Computed properties of Cs2HfMgBr6 (P-3m1)

This crystal was built from CsTiBr3 (P63/mmc) by replacing 50% of the Ti by Hf in an ordered pattern, then replacing Ti by Mg.

PBEsol: plane-wave DFT (VASP), gave the structure
PET-OMat-S: machine-learned potential, relaxed for itself
r2SCAN: meta-GGA DFT (VASP), at the PBEsol geometry

Computing times, on virtual CPUs of a shared server
Method | k-points | One run
PBEsol (VASP) | 5×5×5 | 2 min on 2 CPUs
r2SCAN (VASP) | 5×5×5 | 4.9 min on 2 CPUs
PET-OMat-S | n/a | under 1 s on 1 CPU
One run is the wall time to compute the 10-atom cell from scratch, at fixed geometry with those k-points, plus any analysis of its bands, orbitals and charges, which differs between methods.

A machine-learned potential finds that this structure, once disturbed, distorts and gains at least 14 meV per atom. The formation energy's elemental references include the Br2 molecule.

The crystal is trigonal (P-3m1). Its primitive cell in JSON:
{"lattice_angstrom": [[-7.8814, 0.0, 0.0], [3.9407, -6.8255, 0.0], [0.0, 0.0, 5.9257]], "species": ["Hf", "Mg", "Br", "Br", "Br", "Br", "Br", "Br", "Cs", "Cs"], "fractional": [[0.0, 0.0, 0.0], [0.0, 0.0, 0.5], [0.8304, 0.6607, 0.7651], [0.8304, 0.1696, 0.7651], [0.1696, 0.3393, 0.2349], [0.3393, 0.1696, 0.7651], [0.6607, 0.8304, 0.2349], [0.1696, 0.8304, 0.2349], [0.3333, 0.6667, 0.7411], [0.6667, 0.3333, 0.2589]]}

At 0 K, local-orbital RPBE in the program SIESTA finds it unstable, with imaginary vibration at the zone centre (down to 69i cm⁻¹).

Property | Method and value
Band gap (eV) | PBEsol gives 0.00, r2SCAN gives 0.38
Formation energy (eV/atom) | PBEsol gives −1.534, PET-OMat-S gives −1.526
Volume per atom (Å³) | PBEsol gives 31.88, PET-OMat-S gives 35.12
Bulk modulus (GPa) | PET-OMat-S gives 12
Harmonic-mean electron mass (m_e) | r2SCAN gives 1.133

It has no band gap in PBEsol.